Relaxed structures: PbCdTe2

The amount of Al in PbCdTe2 was varied, by putting it in place of one Pb atom in cells of 28 and 16 atoms. In each cell the atoms and the lattice relaxed.

Al substituting for Pb in PbCdTe2 (R-3m), 14.3% Al, relaxed in PBEsol (GPAW):
{"group": "R-3", "cell": {"a": 11.549, "c": 21.231}, "sites": [["Al", "3a", 0, 0, 0], ["Cd", "3b", 0, 0, 0.5], ["Cd", "18f", 0.0438, 0.2363, 0.1669], ["Pb", "18f", 0.0484, 0.2386, 0.6652], ["Te", "6c", 0, 0, 0.2431], ["Te", "18f", 0.0457, 0.2186, 0.9175], ["Te", "18f", 0.0521, 0.2443, 0.4259]]}

Al substituting for Pb in PbCdTe2 (R-3m), 25% Al, relaxed in PBEsol (GPAW):
{"group": "R-3m", "cell": {"a": 8.717, "c": 21.016}, "sites": [["Al", "3a", 0, 0, 0], ["Cd", "3b", 0, 0, 0.5], ["Cd", "9d", 0, 0.5, 0.5], ["Pb", "9e", 0, 0.5, 0], ["Te", "6c", 0, 0, 0.2426], ["Te", "18h", 0.0224, 0.5112, 0.7514]]}
